Relaxed structures: Fe8InGaAl6

In Fe8InGaAl6, the spins of the Fe atoms were started parallel, alternating in sign from one plane of Fe to the next, or absent. Indices refer to the conventional cell of the ordered crystal (Fmmm). The atoms, the lattice and the sizes of the moments relaxed in each state.

Fe8InGaAl6 (Fmmm), spins ferromagnetic, relaxed in PBEsol (GPAW):
{"group": "Fmmm", "cell": {"a": 5.78, "b": 8.186, "c": 16.344}, "sites": [["Al", "8i", 0, 0, 0.2522], ["Al", "16m", 0, 0.2476, 0.3721], ["Fe", "8e", 0.25, 0.25, 0], ["Fe", "8f", 0.25, 0.25, 0.25], ["Fe", "16n", 0.2385, 0, 0.1274], ["Ga", "4a", 0, 0, 0], ["In", "4b", 0, 0, 0.5]]}

Fe8InGaAl6 (Fmmm), no spin, relaxed in PBEsol (GPAW):
{"group": "Fmmm", "cell": {"a": 5.776, "b": 8.164, "c": 16.301}, "sites": [["Al", "8i", 0, 0, 0.252], ["Al", "16m", 0, 0.2479, 0.3726], ["Fe", "8e", 0.25, 0.25, 0], ["Fe", "8f", 0.25, 0.25, 0.25], ["Fe", "16n", 0.2396, 0, 0.1279], ["Ga", "4a", 0, 0, 0], ["In", "4b", 0, 0, 0.5]]}
